Relaxed structures from a DFT study of Cl on Se's site in GeSe (Pnma)

They can include metastable forms and reference structures, such as a clean host or a free molecule. Learned potentials proposed many of the starting structures, and made any amorphous part.

A periodic cell (ClGe24Se23, charge -1), relaxed in r2SCAN+rVV10:
48
Lattice="0 -3.7969 -9.0978 0 -11.3908 0 -10.9665 0 -4.5489" pbc="T T T"
Ge -9.681 -10.47 -13.012
Se -9.615 -4.803 -11.663
Se -9.39 -8.455 -11.492
Se -9.253 -12.333 -11.326
Ge -6.896 -8.287 -10.964
Ge -6.692 -12.012 -10.842
Ge -7.444 -4.33 -10.44
Se -7.129 -10.146 -9.234
Se -7.222 -6.52 -9.199
Se -3.797 -4.776 -9.07
Se -3.574 -12.355 -9.032
Se -3.713 -8.595 -9.043
Ge -9.468 -3.269 -8.973
Cl -6.564 -13.408 -8.941
Ge -9.571 -10.453 -8.554
Ge -9.632 -6.713 -8.54
Ge -4.083 -10.507 -7.38
Ge -4.137 -6.692 -7.397
Ge -4.081 -2.871 -7.379
Se -9.186 -12.343 -6.989
Se -9.356 -4.756 -6.947
Se -9.288 -8.546 -6.836
Se -1.638 -10.46 -6.673
Se -1.69 -6.669 -6.727
Se -1.643 -2.846 -6.713
Ge -6.872 -4.661 -6.315
Ge -6.806 -12.172 -6.232
Ge -6.824 -8.466 -6.186
Ge -1.271 -4.75 -5.071
Ge -1.336 -12.375 -4.97
Ge -1.343 -8.55 -5.021
Se -7.191 -6.528 -4.583
Se -7.217 -2.785 -4.643
Se -7.122 -10.332 -4.474
Se -3.817 -8.581 -4.466
Se -3.793 -4.765 -4.491
Se -3.849 -12.375 -4.427
Ge -9.705 -2.891 -4.243
Ge -9.612 -10.361 -4.091
Ge -4.125 -6.676 -2.822
Ge -4.151 -2.907 -2.768
Ge -4.171 -10.483 -2.74
Se -1.638 -10.458 -2.225
Se -1.625 -6.654 -2.246
Se -1.631 -2.857 -2.247
Ge -1.137 -8.553 -0.569
Ge -1.241 -4.747 -0.588
Ge -1.314 -0.968 -0.561

A periodic cell (ClGe24Se23, atomic moments summing to 0.5 μB), relaxed in r2SCAN+rVV10:
48
Lattice="0 -3.7969 -9.0978 0 -11.3908 0 -10.9665 0 -4.5489" pbc="T T T"
Se -9.354 -12.301 -11.47
Se -9.331 -8.511 -11.471
Se -9.336 -4.678 -11.48
Ge -6.867 -12.218 -10.967
Ge -6.855 -4.746 -10.996
Ge -6.86 -8.471 -10.824
Ge -1.384 -12.345 -9.602
Ge -1.361 -8.605 -9.566
Ge -1.33 -4.692 -9.54
Cl -7.219 -2.781 -9.367
Se -7.186 -10.429 -9.167
Se -7.234 -6.534 -9.202
Se -3.869 -12.372 -9.086
Se -3.861 -8.565 -9.081
Se -3.84 -4.776 -9.063
Ge -9.66 -10.44 -8.564
Ge -9.698 -6.608 -8.573
Ge -10.405 -2.856 -8.224
Ge -4.232 -10.479 -7.413
Ge -4.212 -6.67 -7.381
Ge -4.213 -2.878 -7.379
Se -9.277 -8.497 -6.913
Se -9.37 -4.729 -6.868
Se -9.363 -12.289 -6.842
Se -1.728 -10.453 -6.787
Se -1.718 -6.664 -6.793
Se -1.723 -2.859 -6.795
Ge -6.853 -12.306 -6.343
Ge -6.788 -8.477 -6.306
Ge -6.814 -4.652 -6.311
Ge -1.366 -12.337 -5.124
Ge -1.36 -8.551 -5.102
Ge -1.387 -4.748 -5.12
Se -7.142 -10.403 -4.64
Se -7.105 -6.574 -4.599
Se -7.164 -2.785 -4.594
Se -3.816 -12.385 -4.466
Se -3.816 -8.576 -4.478
Se -3.841 -4.764 -4.509
Ge -9.638 -10.409 -4.109
Ge -9.613 -6.605 -4.072
Ge -9.647 -2.811 -4.045
Ge -4.148 -10.484 -2.778
Ge -4.161 -6.677 -2.809
Ge -4.197 -2.897 -2.811
Se -1.66 -10.455 -2.18
Se -1.689 -6.661 -2.203
Se -1.642 -2.85 -2.143

A periodic cell (ClGe24Se23, atomic moments summing to 0.5 μB), relaxed in r2SCAN+rVV10:
48
Lattice="0 -3.7969 -9.0978 0 -11.3908 0 -10.9665 0 -4.5489" pbc="T T T"
Ge -9.639 -6.597 -13.092
Se -9.319 -12.319 -11.457
Se -9.308 -8.516 -11.449
Se -9.322 -4.672 -11.432
Ge -6.805 -12.038 -11.195
Ge -6.845 -4.653 -10.858
Ge -6.834 -8.455 -10.833
Ge -1.355 -12.352 -9.6
Ge -1.291 -4.669 -9.587
Ge -1.315 -8.631 -9.534
Cl -7.223 -2.921 -9.277
Se -7.134 -10.42 -9.231
Se -7.184 -6.544 -9.16
Se -3.845 -12.376 -9.09
Se -3.819 -8.565 -9.07
Se -3.788 -4.793 -9.076
Ge -9.607 -10.426 -8.614
Ge -9.637 -6.626 -8.566
Ge -10.401 -2.84 -8.23
Ge -4.222 -10.484 -7.423
Ge -4.166 -6.679 -7.385
Ge -4.204 -2.895 -7.405
Se -9.351 -12.291 -6.899
Se -9.246 -8.519 -6.916
Se -1.703 -10.45 -6.783
Se -1.671 -6.672 -6.778
Se -9.382 -4.744 -6.839
Se -1.705 -2.849 -6.805
Ge -6.855 -12.353 -6.356
Ge -6.772 -8.473 -6.279
Ge -6.879 -4.649 -6.346
Ge -1.34 -12.338 -5.123
Ge -1.327 -8.565 -5.085
Ge -1.35 -4.738 -5.139
Se -7.152 -10.436 -4.668
Se -7.179 -2.794 -4.606
Se -3.798 -12.388 -4.499
Se -3.79 -8.574 -4.473
Se -7.079 -6.598 -4.522
Se -3.786 -4.772 -4.506
Ge -9.629 -10.417 -4.073
Ge -9.608 -6.627 -4.05
Ge -4.14 -2.887 -2.851
Ge -4.16 -10.487 -2.786
Ge -4.128 -6.678 -2.809
Se -1.652 -10.441 -2.214
Se -1.655 -6.661 -2.188
Se -1.611 -2.863 -2.139

A periodic cell (ClGe24Se23, atomic moments summing to 0.5 μB), relaxed in r2SCAN+rVV10:
48
Lattice="0 -3.7969 -9.0978 0 -11.3908 0 -10.9665 0 -4.5489" pbc="T T T"
Se -9.133 -4.78 -11.464
Se -9.285 -12.364 -11.398
Se -9.265 -8.538 -11.449
Ge -6.625 -5.045 -11.056
Ge -6.804 -8.48 -10.779
Ge -6.82 -12.333 -10.736
Ge -1.324 -12.419 -9.609
Ge -1.286 -8.637 -9.604
Ge -1.305 -4.788 -9.582
Se -3.81 -12.437 -9.057
Se -7.175 -10.419 -9.107
Se -3.777 -8.634 -9.05
Se -7.16 -6.602 -9.124
Se -3.806 -4.862 -9.066
Cl -7.305 -2.653 -9.082
Ge -9.668 -10.437 -8.578
Ge -9.666 -6.622 -8.614
Ge -10.102 -2.808 -8.281
Ge -4.139 -10.541 -7.381
Ge -4.158 -6.757 -7.365
Ge -4.182 -2.962 -7.399
Se -9.341 -8.52 -6.924
Se -9.367 -4.77 -6.855
Se -9.39 -12.259 -6.796
Se -1.702 -2.93 -6.751
Se -1.664 -10.526 -6.743
Se -1.66 -6.723 -6.746
Ge -6.883 -12.302 -6.363
Ge -6.854 -4.729 -6.355
Ge -6.852 -8.503 -6.325
Ge -1.387 -12.419 -5.072
Ge -1.314 -8.611 -5.061
Ge -1.367 -4.826 -5.085
Se -7.16 -2.85 -4.687
Se -7.131 -10.412 -4.634
Se -7.125 -6.623 -4.615
Se -3.846 -12.433 -4.47
Se -3.789 -8.644 -4.482
Se -3.834 -4.852 -4.5
Ge -9.57 -10.474 -4.002
Ge -9.597 -6.675 -3.993
Ge -9.619 -2.858 -4.036
Ge -4.178 -10.528 -2.779
Ge -4.146 -6.757 -2.808
Ge -4.165 -2.956 -2.809
Se -1.674 -10.52 -2.18
Se -1.666 -6.723 -2.197
Se -1.579 -2.914 -2.192

A periodic cell (ClGe24Se23, charge +1), relaxed in HSE06:
48
Lattice="0 -3.7969 -9.0978 0 -11.3908 0 -10.9665 0 -4.5489" pbc="T T T"
Se -9.319 -12.313 -11.478
Se -9.291 -8.525 -11.453
Se -9.325 -4.69 -11.463
Ge -6.843 -12.209 -10.964
Ge -6.873 -4.737 -10.936
Ge -6.83 -8.463 -10.834
Ge -1.339 -12.375 -9.607
Ge -1.274 -4.695 -9.566
Ge -1.287 -8.658 -9.542
Cl -7.209 -2.809 -9.4
Se -7.149 -10.42 -9.196
Se -7.196 -6.549 -9.175
Se -3.813 -12.402 -9.072
Se -3.777 -8.589 -9.059
Se -3.751 -4.815 -9.077
Ge -9.606 -10.424 -8.566
Ge -9.642 -6.622 -8.54
Ge -10.306 -2.838 -8.186
Ge -4.165 -10.504 -7.408
Ge -4.117 -6.703 -7.384
Ge -4.13 -2.922 -7.405
Se -9.207 -8.519 -6.902
Se -9.308 -12.286 -6.844
Se -1.678 -10.481 -6.77
Se -1.644 -6.693 -6.762
Se -9.339 -4.757 -6.805
Se -1.674 -2.88 -6.778
Ge -6.811 -12.311 -6.255
Ge -6.73 -8.486 -6.267
Ge -6.82 -4.66 -6.238
Ge -1.357 -12.362 -5.117
Ge -1.311 -8.589 -5.075
Ge -1.328 -4.785 -5.119
Se -7.123 -10.399 -4.608
Se -7.071 -6.598 -4.57
Se -3.791 -12.408 -4.485
Se -3.771 -8.603 -4.481
Se -3.765 -4.812 -4.503
Se -7.149 -2.784 -4.539
Ge -9.605 -10.409 -4.091
Ge -9.576 -6.611 -4.063
Ge -9.631 -2.824 -4.009
Ge -4.075 -2.932 -2.852
Ge -4.11 -10.506 -2.793
Ge -4.105 -6.717 -2.81
Se -1.637 -10.469 -2.204
Se -1.643 -6.684 -2.188
Se -1.561 -2.887 -2.119

A periodic cell (ClGe24Se23, net moment 1 μB), relaxed in HSE06:
48
Lattice="0 -3.7969 -9.0978 0 -11.3908 0 -10.9665 0 -4.5489" pbc="T T T"
Ge -9.606 -6.595 -13.055
Se -9.299 -12.298 -11.422
Se -9.298 -8.504 -11.403
Se -9.304 -4.676 -11.397
Ge -6.8 -12.012 -11.118
Ge -6.84 -8.453 -10.765
Ge -6.855 -4.631 -10.758
Ge -1.347 -12.371 -9.545
Ge -1.292 -8.648 -9.483
Ge -1.278 -4.676 -9.527
Se -7.125 -10.401 -9.148
Se -7.188 -6.55 -9.086
Cl -7.24 -2.95 -9.139
Se -3.828 -12.385 -9.04
Se -3.796 -8.573 -9.035
Se -3.77 -4.806 -9.044
Ge -9.592 -10.418 -8.55
Ge -9.642 -6.614 -8.495
Ge -10.351 -2.84 -8.167
Ge -4.186 -10.488 -7.379
Ge -4.169 -2.913 -7.364
Ge -4.131 -6.691 -7.346
Se -9.246 -8.515 -6.858
Se -9.354 -12.275 -6.825
Se -1.683 -10.463 -6.731
Se -1.652 -6.687 -6.717
Se -9.401 -4.755 -6.749
Se -1.684 -2.857 -6.743
Ge -6.862 -12.328 -6.273
Ge -6.893 -4.652 -6.293
Ge -6.779 -8.455 -6.224
Ge -1.323 -12.35 -5.073
Ge -1.32 -4.753 -5.093
Ge -1.316 -8.581 -5.03
Se -7.131 -10.404 -4.59
Se -3.781 -12.393 -4.47
Se -7.058 -6.598 -4.466
Se -3.764 -4.784 -4.483
Se -7.153 -2.791 -4.546
Se -3.786 -8.586 -4.445
Ge -9.601 -10.402 -4.012
Ge -9.582 -6.612 -4.001
Ge -4.15 -10.498 -2.756
Ge -4.118 -6.687 -2.786
Ge -4.097 -2.903 -2.832
Se -1.656 -10.457 -2.155
Se -1.659 -6.676 -2.124
Se -1.578 -2.875 -2.082

A periodic cell (ClGe24Se23, charge -1), relaxed in HSE06:
48
Lattice="0 -3.7969 -9.0978 0 -11.3908 0 -10.9665 0 -4.5489" pbc="T T T"
Se -9.118 -8.429 -11.458
Se -9.138 -4.817 -11.507
Se -9.209 -12.328 -11.404
Ge -6.686 -5.343 -11.21
Ge -6.67 -7.969 -10.956
Ge -6.792 -12.284 -10.596
Ge -1.307 -12.378 -9.638
Ge -1.207 -8.67 -9.552
Ge -1.213 -4.664 -9.568
Cl -7.278 -2.666 -9.098
Se -3.777 -12.397 -9.029
Se -7.136 -10.416 -8.975
Se -3.692 -8.58 -8.998
Se -3.689 -4.838 -9.038
Se -7.08 -6.511 -8.902
Ge -9.591 -10.401 -8.627
Ge -9.564 -6.607 -8.601
Ge -10.268 -2.808 -8.189
Ge -4.129 -10.493 -7.363
Ge -4.107 -2.938 -7.37
Ge -4.085 -6.708 -7.326
Se -9.37 -8.504 -6.91
Se -9.492 -12.197 -6.815
Se -9.394 -4.777 -6.828
Se -1.666 -10.477 -6.679
Se -1.613 -6.691 -6.666
Se -1.662 -2.876 -6.695
Ge -6.976 -12.206 -6.605
Ge -6.878 -8.456 -6.396
Ge -6.869 -4.662 -6.387
Ge -1.403 -12.353 -5.01
Ge -1.353 -8.585 -4.952
Ge -1.348 -4.785 -5.027
Se -7.265 -2.73 -4.821
Se -7.085 -10.413 -4.729
Se -7.05 -6.569 -4.656
Se -3.831 -8.601 -4.467
Se -3.814 -4.799 -4.479
Se -3.863 -12.43 -4.441
Ge -9.667 -2.856 -4.07
Ge -9.477 -10.46 -4.003
Ge -9.466 -6.598 -3.954
Ge -4.331 -10.535 -2.764
Ge -4.22 -6.719 -2.789
Ge -4.054 -2.945 -2.781
Se -1.765 -10.473 -2.179
Se -1.706 -6.683 -2.188
Se -1.494 -2.884 -2.11

A periodic cell (ClGe24Se23, charge +1), relaxed in DD-RSH-CAM:
48
Lattice="0 -3.7969 -9.0978 0 -11.3908 0 -10.9665 0 -4.5489" pbc="T T T"
Se -9.321 -12.315 -11.476
Se -9.292 -8.526 -11.45
Se -9.327 -4.687 -11.46
Ge -6.833 -12.211 -10.965
Ge -6.865 -4.731 -10.938
Ge -6.821 -8.461 -10.833
Ge -1.331 -12.375 -9.606
Ge -1.264 -4.695 -9.565
Ge -1.276 -8.658 -9.538
Cl -7.205 -2.809 -9.4
Se -7.147 -10.422 -9.192
Se -7.197 -6.545 -9.172
Se -3.816 -12.403 -9.076
Se -3.779 -8.59 -9.062
Se -3.753 -4.815 -9.079
Ge -9.614 -10.425 -8.567
Ge -9.652 -6.622 -8.541
Ge -10.319 -2.838 -8.193
Ge -4.178 -10.505 -7.409
Ge -4.128 -6.704 -7.384
Ge -4.141 -2.922 -7.403
Se -9.204 -8.519 -6.9
Se -9.304 -12.289 -6.844
Se -1.681 -10.481 -6.773
Se -1.643 -6.693 -6.765
Se -9.338 -4.755 -6.805
Se -1.674 -2.879 -6.78
Ge -6.798 -12.31 -6.255
Ge -6.716 -8.485 -6.266
Ge -6.808 -4.66 -6.237
Ge -1.347 -12.361 -5.116
Ge -1.299 -8.589 -5.074
Ge -1.316 -4.785 -5.119
Se -7.122 -10.398 -4.604
Se -7.066 -6.598 -4.564
Se -3.791 -12.409 -4.487
Se -3.77 -8.605 -4.485
Se -3.764 -4.812 -4.506
Se -7.149 -2.782 -4.534
Ge -9.616 -10.41 -4.095
Ge -9.583 -6.612 -4.066
Ge -9.642 -2.822 -4.009
Ge -4.091 -2.934 -2.85
Ge -4.12 -10.507 -2.791
Ge -4.115 -6.719 -2.81
Se -1.636 -10.47 -2.208
Se -1.643 -6.682 -2.19
Se -1.567 -2.888 -2.119

A periodic cell (ClGe24Se23, net moment 1 μB), relaxed in DD-RSH-CAM:
48
Lattice="0 -3.7969 -9.0978 0 -11.3908 0 -10.9665 0 -4.5489" pbc="T T T"
Ge -9.617 -6.594 -13.056
Se -9.301 -12.302 -11.417
Se -9.299 -8.503 -11.401
Se -9.305 -4.676 -11.394
Ge -6.793 -12.01 -11.118
Ge -6.832 -8.449 -10.766
Ge -6.847 -4.626 -10.761
Ge -1.339 -12.373 -9.541
Ge -1.282 -8.647 -9.478
Ge -1.269 -4.676 -9.525
Se -7.123 -10.402 -9.143
Se -7.189 -6.547 -9.083
Cl -7.235 -2.943 -9.144
Se -3.831 -12.387 -9.044
Se -3.798 -8.574 -9.042
Se -3.772 -4.806 -9.047
Ge -9.603 -10.421 -8.553
Ge -9.652 -6.614 -8.497
Ge -10.363 -2.84 -8.17
Ge -4.196 -10.489 -7.379
Ge -4.178 -2.913 -7.36
Ge -4.14 -6.693 -7.346
Se -9.242 -8.516 -6.859
Se -9.351 -12.275 -6.824
Se -1.682 -10.464 -6.732
Se -1.65 -6.689 -6.72
Se -9.396 -4.755 -6.749
Se -1.683 -2.857 -6.746
Ge -6.849 -12.325 -6.276
Ge -6.88 -4.648 -6.292
Ge -6.767 -8.457 -6.225
Ge -1.314 -12.35 -5.07
Ge -1.309 -4.754 -5.092
Ge -1.305 -8.582 -5.027
Se -7.129 -10.404 -4.583
Se -3.782 -12.393 -4.473
Se -7.056 -6.599 -4.462
Se -3.763 -4.783 -4.485
Se -7.153 -2.787 -4.541
Se -3.785 -8.589 -4.448
Ge -9.612 -10.405 -4.016
Ge -9.591 -6.613 -4
Ge -4.16 -10.5 -2.752
Ge -4.124 -6.688 -2.788
Ge -4.114 -2.901 -2.829
Se -1.655 -10.458 -2.158
Se -1.66 -6.676 -2.123
Se -1.585 -2.877 -2.083

A periodic cell (ClGe24Se23, charge -1), relaxed in DD-RSH-CAM:
48
Lattice="0 -3.7969 -9.0978 0 -11.3908 0 -10.9665 0 -4.5489" pbc="T T T"
Se -9.122 -8.436 -11.452
Se -9.145 -4.807 -11.503
Se -9.211 -12.329 -11.4
Ge -6.686 -5.333 -11.214
Ge -6.664 -7.986 -10.953
Ge -6.783 -12.289 -10.598
Ge -1.201 -4.664 -9.567
Ge -1.195 -8.671 -9.548
Cl -7.274 -2.668 -9.095
Se -3.78 -12.399 -9.035
Se -7.132 -10.414 -8.973
Se -3.691 -8.582 -9.001
Se -3.688 -4.836 -9.043
Se -7.08 -6.511 -8.903
Ge -9.599 -10.402 -8.628
Ge -9.575 -6.603 -8.603
Ge -10.283 -2.807 -8.194
Ge -4.136 -10.495 -7.362
Ge -4.114 -2.937 -7.367
Ge -4.093 -6.708 -7.326
Se -9.373 -8.502 -6.91
Se -9.488 -12.199 -6.812
Se -9.392 -4.772 -6.827
Se -1.663 -10.476 -6.684
Se -1.611 -6.693 -6.67
Se -1.658 -2.876 -6.697
Ge -6.964 -12.203 -6.607
Ge -6.87 -8.454 -6.399
Ge -6.857 -4.663 -6.389
Ge -1.395 -12.351 -5.009
Ge -1.339 -4.786 -5.026
Ge -1.343 -8.586 -4.95
Se -7.263 -2.73 -4.813
Se -7.084 -10.412 -4.725
Se -7.046 -6.569 -4.651
Se -3.83 -8.601 -4.473
Se -3.814 -4.801 -4.481
Se -3.863 -12.43 -4.44
Ge -9.675 -2.856 -4.064
Ge -9.487 -10.456 -4.009
Ge -9.475 -6.602 -3.958
Ge -4.343 -10.533 -2.761
Ge -4.232 -6.722 -2.787
Ge -4.067 -2.947 -2.779
Se -1.764 -10.472 -2.181
Se -1.707 -6.682 -2.19
Se -1.5 -2.886 -2.111
Ge -1.298 -8.579 -0.539
